Relaxed structures: TiVSi2

Films of TiVSi2 with (010) faces were cut to different thicknesses. Each has the bulk's composition, and bare surfaces. Indices refer to the conventional cell of the ordered crystal (Cmmm). The in-plane lattice was held at the bulk's, and all atoms relaxed.

The (010) surface of TiVSi2 (Cmmm), 6.3 Å film, relaxed in PBEsol (VASP):
12
Lattice="3.436 0 0 0 7.4238 0 0 0 17.1924" pbc="T T F"
Ti 1.718 3.712 6.468
V 1.718 0 6.63
Si 0 1.797 6.619
Si 0 5.627 6.619
V 0 0 8.596
Si 1.718 1.816 8.596
Ti 0 3.712 8.596
Si 1.718 5.608 8.596
V 1.718 0 10.562
Si 0 1.797 10.574
Si 0 5.627 10.574
Ti 1.718 3.712 10.724
